Monoclinic Nb2WSi4Ge2 from first principles

This crystal was modelled from Nb2WSi6 (C222) by replacing 33.3% of the Si by Ge in an ordered pattern.

How was it computed?
We optimised the atoms and lattice with plane-wave r2SCAN, keeping the symmetry. For comparison we relaxed it with PBEsol and the machine-learned potential PET-OMAD-S.

Computing times, on virtual CPUs of a shared AMD EPYC server
Method | k-points | One run
r2SCAN | 7×7×5 | 90 s on 1 CPU
PBEsol | 7×7×5 | 65 s on 1 CPU
PET-OMAD-S | n/a | under 1 s on 1 CPU
PBEsol+DMFT (w2dynamics) | 8×8×6 | not given
One run is the wall time to compute the 9-atom cell from scratch, at fixed geometry with those k-points, plus any analysis of its bands, orbitals and charges, which differs between methods. DMFT's k-points and times are for primitive cells, which can have fewer atoms, and one run covers its bands and all the iterations of its loop.

The density of states is a broadened average over interpolated bands, and can be 20% or more from the value at the Fermi level itself.

Where are the atoms?
data_Nb2WSi4Ge2
_symmetry_space_group_name_H-M 'C2'
_symmetry_Int_Tables_number 5
_cell_length_a 4.782
_cell_length_b 8.359
_cell_length_c 6.604
_cell_angle_alpha 90
_cell_angle_beta 90.16
_cell_angle_gamma 90
loop_
_atom_site_label
_atom_site_fract_x
_atom_site_fract_y
_atom_site_fract_z
Si1 0 0.6604 0
Si2 0 0.3378 0
Si3 0.26 0.082 0.326
Ge1 0.2425 0.4197 0.3331
Nb1 0.2501 0.2482 0.6696
W1 0 0.002 0

What does the calculation predict?
Property | r2SCAN | PBEsol | PET-OMAD-S
Formation energy (eV/atom) | −0.324 | −0.461 | −0.461
Volume per atom (Å³) | 14.67 | 14.50 | 14.50
Bulk modulus (GPa) | 187 | 190 | 172
Density of states within 0.4 eV of E_F (states/eV per atom) | 0.30 | 0.33 | n/a
Shear modulus (GPa) | 147 | 144 | 119
Debye temperature from elasticity (K) | 579 | 573 | 522

It has no band gap in r2SCAN, and the states at the Fermi level are mainly Nb d and W d. Dynamical mean-field theory (PBEsol+DMFT in w2dynamics; U = 3 eV and J = 0.48 eV on Nb d) describes the paramagnet at 600 K. Such results depend on U and J. The paramagnet is a Fermi liquid. It has a mass enhancement of 1.0 and no large unscreened d moment.

What is known of its stability?
At 0 K, PBEsol finds no imaginary vibration at the zone centre. Its r2SCAN energy of mixing from Nb2WSi6 and Nb2WGe6 in the C222 structure is +20 meV/atom.